Relaxed structures: Ti4AlGeC2

In Ti4AlGeC2, every Ge atom was replaced by Si, Ga, Sn or Pb. Each began in the structure of Ti4AlGeC2, and the atoms and the lattice relaxed within its symmetry.

Ti4AlGeC2 (P-6m2), relaxed in rVV10 (VASP):
{"group": "P-6m2", "cell": {"a": 3.095, "c": 13.4}, "sites": [["Al", "1a", 0, 0, 0], ["C", "2h", "1/3", "2/3", 0.2545], ["Ge", "1f", "2/3", "1/3", 0.5], ["Ti", "2g", 0, 0, 0.3408], ["Ti", "2i", "2/3", "1/3", 0.1682]]}

Ti4AlGeC2 (P-6m2), relaxed in LAK (VASP):
{"group": "P-6m2", "cell": {"a": 3.094, "c": 13.403}, "sites": [["Al", "1a", 0, 0, 0], ["C", "2h", "1/3", "2/3", 0.2559], ["Ge", "1f", "2/3", "1/3", 0.5], ["Ti", "2g", 0, 0, 0.3429], ["Ti", "2i", "2/3", "1/3", 0.1691]]}

Ti4AlGeC2 (P-6m2), relaxed in LDA (CP2K):
{"group": "P-6m2", "cell": {"a": 3.022, "c": 13.105}, "sites": [["Al", "1a", 0, 0, 0], ["C", "2h", "1/3", "2/3", 0.2556], ["Ge", "1f", "2/3", "1/3", 0.5], ["Ti", "2g", 0, 0, 0.3424], ["Ti", "2i", "2/3", "1/3", 0.1695]]}

Ti4AlSiC2 (P-6m2), relaxed in rVV10 (VASP):
{"group": "P-6m2", "cell": {"a": 3.073, "c": 13.29}, "sites": [["Al", "1a", 0, 0, 0], ["C", "2h", "1/3", "2/3", 0.2573], ["Si", "1f", "2/3", "1/3", 0.5], ["Ti", "2g", 0, 0, 0.3466], ["Ti", "2i", "2/3", "1/3", 0.1704]]}

Ti4AlSiC2 (P-6m2), relaxed in LAK (VASP):
{"group": "P-6m2", "cell": {"a": 3.073, "c": 13.312}, "sites": [["Al", "1a", 0, 0, 0], ["C", "2h", "1/3", "2/3", 0.2579], ["Si", "1f", "2/3", "1/3", 0.5], ["Ti", "2g", 0, 0, 0.3473], ["Ti", "2i", "2/3", "1/3", 0.1708]]}

Ti4AlSiC2 (P-6m2), relaxed in LDA (CP2K):
{"group": "P-6m2", "cell": {"a": 3.006, "c": 13.05}, "sites": [["Al", "1a", 0, 0, 0], ["C", "2h", "1/3", "2/3", 0.2574], ["Si", "1f", "2/3", "1/3", 0.5], ["Ti", "2g", 0, 0, 0.3461], ["Ti", "2i", "2/3", "1/3", 0.171]]}

Ti4AlGaC2 (P-6m2), relaxed in r2SCAN (VASP):
{"group": "P-6m2", "cell": {"a": 3.064, "c": 13.541}, "sites": [["Al", "1a", 0, 0, 0], ["C", "2h", "1/3", "2/3", 0.2531], ["Ga", "1f", "2/3", "1/3", 0.5], ["Ti", "2g", 0, 0, 0.3374], ["Ti", "2i", "2/3", "1/3", 0.168]]}

Ti4AlGaC2 (P-6m2), relaxed in rVV10 (VASP):
{"group": "P-6m2", "cell": {"a": 3.086, "c": 13.596}, "sites": [["Al", "1a", 0, 0, 0], ["C", "2h", "1/3", "2/3", 0.2523], ["Ga", "1f", "2/3", "1/3", 0.5], ["Ti", "2g", 0, 0, 0.3366], ["Ti", "2i", "2/3", "1/3", 0.1669]]}

Ti4AlGaC2 (P-6m2), relaxed in LAK (VASP):
{"group": "P-6m2", "cell": {"a": 3.089, "c": 13.64}, "sites": [["Al", "1a", 0, 0, 0], ["C", "2h", "1/3", "2/3", 0.2526], ["Ga", "1f", "2/3", "1/3", 0.5], ["Ti", "2g", 0, 0, 0.337], ["Ti", "2i", "2/3", "1/3", 0.1672]]}

Ti4AlGaC2 (P-6m2), relaxed in LDA (CP2K):
{"group": "P-6m2", "cell": {"a": 3.016, "c": 13.309}, "sites": [["Al", "1a", 0, 0, 0], ["C", "2h", "1/3", "2/3", 0.2531], ["Ga", "1f", "2/3", "1/3", 0.5], ["Ti", "2g", 0, 0, 0.3377], ["Ti", "2i", "2/3", "1/3", 0.1681]]}

Ti4AlSnC2 (P-6m2), relaxed in rVV10 (VASP):
{"group": "P-6m2", "cell": {"a": 3.139, "c": 13.772}, "sites": [["Al", "1a", 0, 0, 0], ["C", "2h", "1/3", "2/3", 0.246], ["Sn", "1f", "2/3", "1/3", 0.5], ["Ti", "2g", 0, 0, 0.3279], ["Ti", "2i", "2/3", "1/3", 0.1628]]}

Ti4AlSnC2 (P-6m2), relaxed in LAK (VASP):
{"group": "P-6m2", "cell": {"a": 3.14, "c": 13.817}, "sites": [["Al", "1a", 0, 0, 0], ["C", "2h", "1/3", "2/3", 0.2465], ["Sn", "1f", "2/3", "1/3", 0.5], ["Ti", "2g", 0, 0, 0.3286], ["Ti", "2i", "2/3", "1/3", 0.1631]]}

Ti4AlSnC2 (P-6m2), relaxed in LDA (CP2K):
{"group": "P-6m2", "cell": {"a": 3.064, "c": 13.471}, "sites": [["Al", "1a", 0, 0, 0], ["C", "2h", "1/3", "2/3", 0.247], ["Sn", "1f", "2/3", "1/3", 0.5], ["Ti", "2g", 0, 0, 0.3294], ["Ti", "2i", "2/3", "1/3", 0.164]]}

Ti4AlPbC2 (P-6m2), relaxed in PBEsol (Quantum ESPRESSO):
{"group": "P-6m2", "cell": {"a": 3.114, "c": 13.704}, "sites": [["Al", "1a", 0, 0, 0], ["C", "2h", "1/3", "2/3", 0.245], ["Pb", "1f", "2/3", "1/3", 0.5], ["Ti", "2g", 0, 0, 0.3249], ["Ti", "2i", "2/3", "1/3", 0.1631]]}

Ti4AlPbC2 (P-6m2), relaxed in rVV10 (VASP):
{"group": "P-6m2", "cell": {"a": 3.167, "c": 13.879}, "sites": [["Al", "1a", 0, 0, 0], ["C", "2h", "1/3", "2/3", 0.2434], ["Pb", "1f", "2/3", "1/3", 0.5], ["Ti", "2g", 0, 0, 0.3229], ["Ti", "2i", "2/3", "1/3", 0.161]]}

Ti4AlPbC2 (P-6m2), relaxed in LAK (VASP):
{"group": "P-6m2", "cell": {"a": 3.169, "c": 13.919}, "sites": [["Al", "1a", 0, 0, 0], ["C", "2h", "1/3", "2/3", 0.2442], ["Pb", "1f", "2/3", "1/3", 0.5], ["Ti", "2g", 0, 0, 0.3232], ["Ti", "2i", "2/3", "1/3", 0.1615]]}

Ti4AlPbC2 (P-6m2), relaxed in LDA (CP2K):
{"group": "P-6m2", "cell": {"a": 3.083, "c": 13.534}, "sites": [["Al", "1a", 0, 0, 0], ["C", "2h", "1/3", "2/3", 0.2453], ["Pb", "1f", "2/3", "1/3", 0.5], ["Ti", "2g", 0, 0, 0.326], ["Ti", "2i", "2/3", "1/3", 0.1628]]}

Ti4AlSnC2 (P-6m2), held on the lattice of Ti4AlGeC2, relaxed in r2SCAN (VASP):
{"group": "P-6m2", "cell": {"a": 3.072, "c": 13.317}, "sites": [["Al", "1a", 0, 0, 0], ["C", "2h", "1/3", "2/3", 0.2466], ["Sn", "1f", "2/3", "1/3", 0.5], ["Ti", "2g", 0, 0, 0.3302], ["Ti", "2i", "2/3", "1/3", 0.1617]]}

Ti4AlSnC2 (P-6m2), held on the lattice of Ti4AlGeC2, relaxed in PBEsol (Quantum ESPRESSO):
{"group": "P-6m2", "cell": {"a": 3.046, "c": 13.249}, "sites": [["Al", "1a", 0, 0, 0], ["C", "2h", "1/3", "2/3", 0.2465], ["Sn", "1f", "2/3", "1/3", 0.5], ["Ti", "2g", 0, 0, 0.3302], ["Ti", "2i", "2/3", "1/3", 0.1622]]}

Ti4AlSnC2 (P-6m2), held on the lattice of Ti4AlGeC2, relaxed in rVV10 (VASP):
{"group": "P-6m2", "cell": {"a": 3.095, "c": 13.402}, "sites": [["Al", "1a", 0, 0, 0], ["C", "2h", "1/3", "2/3", 0.2455], ["Sn", "1f", "2/3", "1/3", 0.5], ["Ti", "2g", 0, 0, 0.3292], ["Ti", "2i", "2/3", "1/3", 0.1607]]}

Ti4AlSnC2 (P-6m2), held on the lattice of Ti4AlGeC2, relaxed in LAK (VASP):
{"group": "P-6m2", "cell": {"a": 3.094, "c": 13.405}, "sites": [["Al", "1a", 0, 0, 0], ["C", "2h", "1/3", "2/3", 0.2463], ["Sn", "1f", "2/3", "1/3", 0.5], ["Ti", "2g", 0, 0, 0.3302], ["Ti", "2i", "2/3", "1/3", 0.161]]}

Ti4AlSnC2 (P-6m2), held on the lattice of Ti4AlGeC2, relaxed in LDA (CP2K):
{"group": "P-6m2", "cell": {"a": 3.022, "c": 13.105}, "sites": [["Al", "1a", 0, 0, 0], ["C", "2h", "1/3", "2/3", 0.2463], ["Sn", "1f", "2/3", "1/3", 0.5], ["Ti", "2g", 0, 0, 0.3304], ["Ti", "2i", "2/3", "1/3", 0.1616]]}
